Relaxed structures: FeIr7

In FeIr7, every Fe atom was replaced by Cu or Sb. Each began in the structure of FeIr7, and the atoms and the lattice relaxed within its symmetry.

CuIr7 (started in Fm-3m), relaxed in HSE06:
{"group": "I4/mmm", "cell": {"a": 5.387, "c": 7.616}, "sites": [["Cu", "2a", 0, 0, 0], ["Ir", "2b", 0, 0, 0.5], ["Ir", "4c", 0, 0.5, 0], ["Ir", "8f", 0.25, 0.25, 0.25]]}

SbIr7 (Fm-3m), relaxed in PBEsol:
{"group": "Fm-3m", "cell": {"a": 7.77}, "sites": [["Ir", "4b", 0, 0, 0.5], ["Ir", "24d", 0, 0.25, 0.25], ["Sb", "4a", 0, 0, 0]]}

SbIr7 (started in Fm-3m), relaxed in HSE06:
{"group": "I4/mmm", "cell": {"a": 5.486, "c": 7.754}, "sites": [["Ir", "2b", 0, 0, 0.5], ["Ir", "4c", 0, 0.5, 0], ["Ir", "8f", 0.25, 0.25, 0.25], ["Sb", "2a", 0, 0, 0]]}
